Relaxed structures: Ga

The crystal structure of Ga was changed from Pa-3 to hcp, fcc or bcc. The composition was held, and the atoms and the lattice relaxed within each structure's symmetry.

Ga (Pa-3), unstable to distortion according to a learned potential, relaxed in r2SCAN (VASP):
{"group": "Pa-3", "cell": {"a": 5.27}, "sites": [["Ga", "8c", 0.1647, 0.1647, 0.1647]]}

Ga (Pa-3), unstable to distortion according to a learned potential, relaxed in WC (GPAW):
{"group": "Pa-3", "cell": {"a": 5.28}, "sites": [["Ga", "8c", 0.1578, 0.1578, 0.1578]]}

Ga (Pa-3), unstable to distortion according to a learned potential, relaxed in r2SCAN+D3(BJ) (GPAW):
{"group": "Pa-3", "cell": {"a": 5.232}, "sites": [["Ga", "8c", 0.1611, 0.1611, 0.1611]]}

Ga (Pa-3), unstable to distortion according to a learned potential, relaxed in r2SCAN-L (VASP):
{"group": "Pa-3", "cell": {"a": 5.335}, "sites": [["Ga", "8c", 0.1636, 0.1636, 0.1636]]}

Ga (P63/mmc), unstable to distortion according to a learned potential, relaxed in r2SCAN (VASP):
{"group": "P6_3/mmc", "cell": {"a": 2.882, "c": 4.986}, "sites": [["Ga", "2c", "1/3", "2/3", 0.25]]}

Ga (P63/mmc), unstable to distortion according to a learned potential, relaxed in WC (GPAW):
{"group": "P6_3/mmc", "cell": {"a": 2.926, "c": 4.878}, "sites": [["Ga", "2c", "1/3", "2/3", 0.25]]}

Ga (P63/mmc), unstable to distortion according to a learned potential, relaxed in r2SCAN+D3(BJ) (GPAW):
{"group": "P6_3/mmc", "cell": {"a": 2.856, "c": 4.954}, "sites": [["Ga", "2c", "1/3", "2/3", 0.25]]}

Ga (P63/mmc), unstable to distortion according to a learned potential, relaxed in r2SCAN-L (VASP):
{"group": "P6_3/mmc", "cell": {"a": 2.932, "c": 4.904}, "sites": [["Ga", "2c", "1/3", "2/3", 0.25]]}

Ga (Fm-3m), unstable to distortion according to a learned potential, relaxed in r2SCAN (VASP):
{"group": "Fm-3m", "cell": {"a": 4.139}, "sites": [["Ga", "4a", 0, 0, 0]]}

Ga (Fm-3m), unstable to distortion according to a learned potential, relaxed in PBEsol (ABINIT):
{"group": "Fm-3m", "cell": {"a": 4.137}, "sites": [["Ga", "4a", 0, 0, 0]]}

Ga (Fm-3m), unstable to distortion according to a learned potential, relaxed in WC (GPAW):
{"group": "Fm-3m", "cell": {"a": 4.155}, "sites": [["Ga", "4a", 0, 0, 0]]}

Ga (Fm-3m), unstable to distortion according to a learned potential, relaxed in r2SCAN+D3(BJ) (GPAW):
{"group": "Fm-3m", "cell": {"a": 4.108}, "sites": [["Ga", "4a", 0, 0, 0]]}

Ga (Fm-3m), unstable to distortion according to a learned potential, relaxed in r2SCAN-L (VASP):
{"group": "Fm-3m", "cell": {"a": 4.176}, "sites": [["Ga", "4a", 0, 0, 0]]}

Ga (Im-3m), unstable to distortion according to a learned potential, relaxed in r2SCAN (VASP):
{"group": "Im-3m", "cell": {"a": 3.311}, "sites": [["Ga", "2a", 0, 0, 0]]}

Ga (Im-3m), unstable to distortion according to a learned potential, relaxed in PBEsol (ABINIT):
{"group": "Im-3m", "cell": {"a": 3.303}, "sites": [["Ga", "2a", 0, 0, 0]]}

Ga (Im-3m), unstable to distortion according to a learned potential, relaxed in WC (GPAW):
{"group": "Im-3m", "cell": {"a": 3.316}, "sites": [["Ga", "2a", 0, 0, 0]]}

Ga (Im-3m), unstable to distortion according to a learned potential, relaxed in r2SCAN+D3(BJ) (GPAW):
{"group": "Im-3m", "cell": {"a": 3.287}, "sites": [["Ga", "2a", 0, 0, 0]]}

Ga (Im-3m), unstable to distortion according to a learned potential, relaxed in r2SCAN-L (VASP):
{"group": "Im-3m", "cell": {"a": 3.345}, "sites": [["Ga", "2a", 0, 0, 0]]}
